Relaxed structures: Hf3AuCu2Zn3

One point defect at a time was put into Hf3AuCu2Zn3: Cu vacancy; Hf-on-Cu antisite; Zn vacancy. The perfect cell has 27 atoms. Its lattice was held, and the atoms relaxed.

Hf3AuCu2Zn3 (P31m), relaxed in r2SCAN:
{"group": "P31m", "cell": {"a": 6.94, "c": 3.535}, "sites": [["Au", "1a", 0, 0, 0.0001], ["Cu", "2b", "1/3", "2/3", 0.5], ["Hf", "3c", 0, 0.592, 0.9999], ["Zn", "3c", 0, 0.2769, 0.5001]]}

Hf3AuCu2Zn3 (P31m), relaxed in PBEsol:
{"group": "P31m", "cell": {"a": 6.928, "c": 3.483}, "sites": [["Au", "1a", 0, 0, 0.0001], ["Cu", "2b", "1/3", "2/3", 0.5], ["Hf", "3c", 0, 0.594, 0.9999], ["Zn", "3c", 0, 0.2787, 0.5]]}

Hf3AuCu2Zn3 (P31m), relaxed in r2SCAN+D3(BJ):
{"group": "P31m", "cell": {"a": 6.912, "c": 3.505}, "sites": [["Au", "1a", 0, 0, 0.0001], ["Cu", "2b", "1/3", "2/3", 0.5], ["Hf", "3c", 0, 0.5923, 0.9999], ["Zn", "3c", 0, 0.2773, 0.5001]]}

A neutral Cu vacancy in Hf3AuCu2Zn3 (P31m), 27-atom cell, relaxed in r2SCAN:
{"group": "R3", "cell": {"a": 12.02, "c": 10.605}, "sites": [["Au", "9b", 0.001, 0.3343, 0.6666], ["Cu", "3a", 0, 0, 0.1721], ["Cu", "3a", 0, 0, 0.8274], ["Cu", "9b", 0.0003, 0.6659, 0.8332], ["Hf", "9b", 0.0597, 0.868, 0.3379], ["Hf", "9b", 0.06, 0.8662, 0.6636], ["Hf", "9b", 0.0605, 0.8665, 0.9989], ["Zn", "9b", 0.1833, 0.4258, 0.1674], ["Zn", "9b", 0.1847, 0.4245, 0.4991], ["Zn", "9b", 0.1855, 0.425, 0.8335]]}

A neutral Cu vacancy in Hf3AuCu2Zn3 (P31m), 27-atom cell, relaxed in PBEsol:
{"group": "R3", "cell": {"a": 12.0, "c": 10.449}, "sites": [["Au", "9b", 0.0001, 0.3332, 0], ["Cu", "3a", 0, 0, 0.4992], ["Cu", "3a", 0, 0, 0.8333], ["Cu", "9b", 0, 0.6657, 0.4999], ["Hf", "9b", 0.0603, 0.869, 0.0039], ["Hf", "9b", 0.061, 0.8672, 0.3311], ["Hf", "9b", 0.0633, 0.8658, 0.6654], ["Zn", "9b", 0.1849, 0.4267, 0.8341], ["Zn", "9b", 0.1859, 0.4247, 0.1669], ["Zn", "9b", 0.1864, 0.4258, 0.4991]]}

A neutral Hf-on-Cu antisite in Hf3AuCu2Zn3 (P31m), 27-atom cell, relaxed in r2SCAN:
{"group": "R3", "cell": {"a": 12.02, "c": 10.605}, "sites": [["Au", "9b", 0.0021, 0.34, 0.6659], ["Cu", "3a", 0, 0, 0.1805], ["Cu", "3a", 0, 0, 0.8158], ["Cu", "9b", 0.0009, 0.6647, 0.5006], ["Hf", "3a", 0, 0, 0.5061], ["Hf", "9b", 0.0559, 0.8696, 0.9973], ["Hf", "9b", 0.0622, 0.8601, 0.3307], ["Hf", "9b", 0.0711, 0.8605, 0.6728], ["Zn", "9b", 0.1806, 0.4138, 0.1704], ["Zn", "9b", 0.1839, 0.4274, 0.4956], ["Zn", "9b", 0.1843, 0.4291, 0.8325]]}

A neutral Hf-on-Cu antisite in Hf3AuCu2Zn3 (P31m), 27-atom cell, relaxed in PBEsol:
{"group": "R3", "cell": {"a": 12.0, "c": 10.449}, "sites": [["Au", "9b", 0.0025, 0.34, 0.3326], ["Cu", "3a", 0, 0, 0.483], ["Cu", "3a", 0, 0, 0.8462], ["Cu", "9b", 0.0008, 0.6644, 0.1674], ["Hf", "3a", 0, 0, 0.173], ["Hf", "9b", 0.0571, 0.8703, 0.664], ["Hf", "9b", 0.0632, 0.861, 0.998], ["Hf", "9b", 0.0717, 0.861, 0.3389], ["Zn", "9b", 0.1813, 0.4137, 0.8369], ["Zn", "9b", 0.185, 0.4279, 0.1617], ["Zn", "9b", 0.1856, 0.4296, 0.4998]]}

A neutral Zn vacancy in Hf3AuCu2Zn3 (P31m), 27-atom cell, relaxed in r2SCAN:
26
Lattice="6.9396 0 3.5349 -3.4698 6.0099 3.5349 -3.4698 -6.0099 3.5349" pbc="T T T"
Au -0.041 0.072 0.125
Zn -0.962 -1.702 1.753
Zn 1.955 -0.018 1.753
Au -0.077 0.133 3.363
Hf -2.096 -3.545 3.539
Hf 1.399 -2.422 3.496
Hf -2.875 -0.005 3.526
Hf 4.118 0.042 3.539
Hf 1.442 2.487 3.526
Hf -2.021 3.5 3.525
Zn -0.918 -1.614 5.234
Zn 1.857 -0.012 5.234
Zn 2.522 -4.368 5.307
Cu 0.015 -3.99 5.255
Cu -3.446 -1.971 5.328
Cu 3.448 -2.008 5.255
Zn -0.94 1.627 5.299
Cu -3.473 1.973 5.332
Cu 3.43 1.999 5.328
Cu 0.028 3.995 5.332
Zn -5.05 -0.016 5.382
Zn 2.539 4.365 5.382
Hf 1.459 -2.528 7.121
Au 0.034 -0.059 7.086
Hf -2.784 -0.013 7.086
Hf 1.403 2.405 7.086

A neutral Zn vacancy in Hf3AuCu2Zn3 (P31m), 27-atom cell, relaxed in PBEsol:
26
Lattice="6.9282 0 3.4831 -3.4641 6 3.4831 -3.4641 -6 3.4831" pbc="T T T"
Au -0.039 0.067 0.15
Zn -0.985 -1.718 1.734
Zn 1.98 -0.006 1.734
Au -0.106 0.183 3.262
Hf 1.374 -2.38 3.436
Hf -2.123 -3.55 3.494
Hf -2.891 -0.003 3.467
Hf 4.136 0.063 3.494
Hf 1.448 2.502 3.467
Hf -2.01 3.482 3.483
Cu 0.021 -3.976 5.142
Cu 3.432 -2.006 5.142
Zn -0.918 -1.598 5.118
Zn 1.843 -0.004 5.118
Zn 2.518 -4.362 5.207
Cu -3.443 -1.967 5.245
Zn -0.938 1.625 5.249
Cu 3.425 1.998 5.245
Zn -5.035 -0.024 5.334
Cu -3.469 1.963 5.298
Cu 0.035 3.986 5.298
Zn 2.538 4.348 5.334
Hf 1.463 -2.533 7.004
Au 0.05 -0.086 6.986
Hf -2.753 -0.039 6.991
Hf 1.411 2.365 6.991

A neutral Zn vacancy in Hf3AuCu2Zn3 (P31m), 27-atom cell, relaxed in r2SCAN+D3(BJ):
26
Lattice="6.9122 0 3.5047 -3.4561 5.9862 3.5047 -3.4561 -5.9862 3.5047" pbc="T T T"
Au -0.045 0.078 0.139
Zn -0.966 -1.702 1.739
Zn 1.957 -0.015 1.739
Au -0.093 0.162 3.306
Hf -2.098 -3.531 3.511
Hf 1.384 -2.398 3.462
Hf -2.878 -0.006 3.494
Hf 4.107 0.051 3.511
Hf 1.444 2.489 3.494
Hf -2.007 3.476 3.497
Cu 0.017 -3.971 5.194
Cu 3.43 -2 5.194
Zn -0.913 -1.598 5.17
Zn 1.84 -0.008 5.17
Zn 2.513 -4.353 5.25
Cu -3.432 -1.966 5.284
Zn -0.934 1.617 5.267
Cu -3.46 1.961 5.303
Cu 3.419 1.989 5.284
Cu 0.032 3.977 5.303
Zn -5.03 -0.021 5.353
Zn 2.534 4.346 5.353
Au 0.043 -0.075 7.028
Hf -2.764 -0.023 7.029
Hf 1.401 2.382 7.029
Hf 1.46 -2.528 7.058
